Relaxed structures: Hf2Ta2S5Se3

In Hf2Ta2S5Se3 at 3 GPa, every Hf atom was replaced by Ti, Nb, Mo or Sn. Each began in the structure of Hf2Ta2S5Se3, and the atoms and the lattice relaxed at 3 GPa within its symmetry.

Ti2Ta2S5Se3 (P3m1), at 3 GPa, relaxed in r2SCAN+D3(BJ) (VASP) (doubtful):
{"group": "P3m1", "cell": {"a": 3.389, "c": 22.928}, "sites": [["S", "1b", "1/3", "2/3", 0.0697], ["S", "1b", "1/3", "2/3", 0.3174], ["S", "1b", "1/3", "2/3", 0.8123], ["S", "1c", "2/3", "1/3", 0.4334], ["S", "1c", "2/3", "1/3", 0.6817], ["Se", "1b", "1/3", "2/3", 0.5626], ["Se", "1c", "2/3", "1/3", 0.1881], ["Se", "1c", "2/3", "1/3", 0.932], ["Ta", "1a", 0, 0, 0.0051], ["Ta", "1a", 0, 0, 0.7469], ["Ti", "1a", 0, 0, 0.2581], ["Ti", "1a", 0, 0, 0.4927]]}

Ti2Ta2S5Se3 (P3m1), at 3 GPa, relaxed in rev-vdW-DF2 (VASP):
{"group": "P3m1", "cell": {"a": 3.372, "c": 22.896}, "sites": [["S", "1b", "1/3", "2/3", 0.0712], ["S", "1b", "1/3", "2/3", 0.3186], ["S", "1b", "1/3", "2/3", 0.8135], ["S", "1c", "2/3", "1/3", 0.4322], ["S", "1c", "2/3", "1/3", 0.6803], ["Se", "1b", "1/3", "2/3", 0.5638], ["Se", "1c", "2/3", "1/3", 0.187], ["Se", "1c", "2/3", "1/3", 0.9306], ["Ta", "1a", 0, 0, 0.0053], ["Ta", "1a", 0, 0, 0.7468], ["Ti", "1a", 0, 0, 0.2584], ["Ti", "1a", 0, 0, 0.4925]]}

Nb2Ta2S5Se3 (P3m1), at 3 GPa, relaxed in r2SCAN+D3(BJ) (VASP):
{"group": "P3m1", "cell": {"a": 3.372, "c": 23.312}, "sites": [["Nb", "1a", 0, 0, 0.2556], ["Nb", "1a", 0, 0, 0.4952], ["S", "1b", "1/3", "2/3", 0.067], ["S", "1b", "1/3", "2/3", 0.3199], ["S", "1b", "1/3", "2/3", 0.8136], ["S", "1c", "2/3", "1/3", 0.4309], ["S", "1c", "2/3", "1/3", 0.6843], ["Se", "1b", "1/3", "2/3", 0.5678], ["Se", "1c", "2/3", "1/3", 0.183], ["Se", "1c", "2/3", "1/3", 0.9308], ["Ta", "1a", 0, 0, 0.003], ["Ta", "1a", 0, 0, 0.7489]]}

Nb2Ta2S5Se3 (P3m1), at 3 GPa, relaxed in rev-vdW-DF2 (VASP):
{"group": "P3m1", "cell": {"a": 3.351, "c": 23.31}, "sites": [["Nb", "1a", 0, 0, 0.2557], ["Nb", "1a", 0, 0, 0.495], ["S", "1b", "1/3", "2/3", 0.0683], ["S", "1b", "1/3", "2/3", 0.3212], ["S", "1b", "1/3", "2/3", 0.8149], ["S", "1c", "2/3", "1/3", 0.4296], ["S", "1c", "2/3", "1/3", 0.6831], ["Se", "1b", "1/3", "2/3", 0.5692], ["Se", "1c", "2/3", "1/3", 0.1816], ["Se", "1c", "2/3", "1/3", 0.9293], ["Ta", "1a", 0, 0, 0.003], ["Ta", "1a", 0, 0, 0.749]]}

Mo2Ta2S5Se3 (P3m1), at 3 GPa, relaxed in r2SCAN+D3(BJ) (VASP):
{"group": "P3m1", "cell": {"a": 3.305, "c": 23.34}, "sites": [["Mo", "1a", 0, 0, 0.2582], ["Mo", "1a", 0, 0, 0.4924], ["S", "1b", "1/3", "2/3", 0.0699], ["S", "1b", "1/3", "2/3", 0.321], ["S", "1b", "1/3", "2/3", 0.8132], ["S", "1c", "2/3", "1/3", 0.4296], ["S", "1c", "2/3", "1/3", 0.6816], ["Se", "1b", "1/3", "2/3", 0.5647], ["Se", "1c", "2/3", "1/3", 0.186], ["Se", "1c", "2/3", "1/3", 0.9314], ["Ta", "1a", 0, 0, 0.0047], ["Ta", "1a", 0, 0, 0.7474]]}

Mo2Ta2S5Se3 (P3m1), at 3 GPa, relaxed in rev-vdW-DF2 (VASP):
{"group": "P3m1", "cell": {"a": 3.287, "c": 23.367}, "sites": [["Mo", "1a", 0, 0, 0.2582], ["Mo", "1a", 0, 0, 0.4924], ["S", "1b", "1/3", "2/3", 0.0711], ["S", "1b", "1/3", "2/3", 0.3223], ["S", "1b", "1/3", "2/3", 0.8144], ["S", "1c", "2/3", "1/3", 0.4284], ["S", "1c", "2/3", "1/3", 0.6804], ["Se", "1b", "1/3", "2/3", 0.5661], ["Se", "1c", "2/3", "1/3", 0.1846], ["Se", "1c", "2/3", "1/3", 0.9299], ["Ta", "1a", 0, 0, 0.0047], ["Ta", "1a", 0, 0, 0.7474]]}

Sn2Ta2S5Se3 (P3m1), at 3 GPa, relaxed in r2SCAN+D3(BJ) (VASP) (doubtful):
{"group": "P3m1", "cell": {"a": 3.535, "c": 23.092}, "sites": [["S", "1b", "1/3", "2/3", 0.0616], ["S", "1b", "1/3", "2/3", 0.3165], ["S", "1b", "1/3", "2/3", 0.8136], ["S", "1c", "2/3", "1/3", 0.4345], ["S", "1c", "2/3", "1/3", 0.6896], ["Se", "1b", "1/3", "2/3", 0.5708], ["Se", "1c", "2/3", "1/3", 0.1801], ["Se", "1c", "2/3", "1/3", 0.9305], ["Sn", "1a", 0, 0, 0.2517], ["Sn", "1a", 0, 0, 0.4993], ["Ta", "1a", 0, 0, 0.0004], ["Ta", "1a", 0, 0, 0.7515]]}

Sn2Ta2S5Se3 (P3m1), at 3 GPa, relaxed in rev-vdW-DF2 (VASP):
{"group": "P3m1", "cell": {"a": 3.538, "c": 22.981}, "sites": [["S", "1b", "1/3", "2/3", 0.0626], ["S", "1b", "1/3", "2/3", 0.3181], ["S", "1b", "1/3", "2/3", 0.8148], ["S", "1c", "2/3", "1/3", 0.4329], ["S", "1c", "2/3", "1/3", 0.6887], ["Se", "1b", "1/3", "2/3", 0.5728], ["Se", "1c", "2/3", "1/3", 0.1782], ["Se", "1c", "2/3", "1/3", 0.9291], ["Sn", "1a", 0, 0, 0.2516], ["Sn", "1a", 0, 0, 0.4994], ["Ta", "1a", 0, 0, 0.0003], ["Ta", "1a", 0, 0, 0.7516]]}
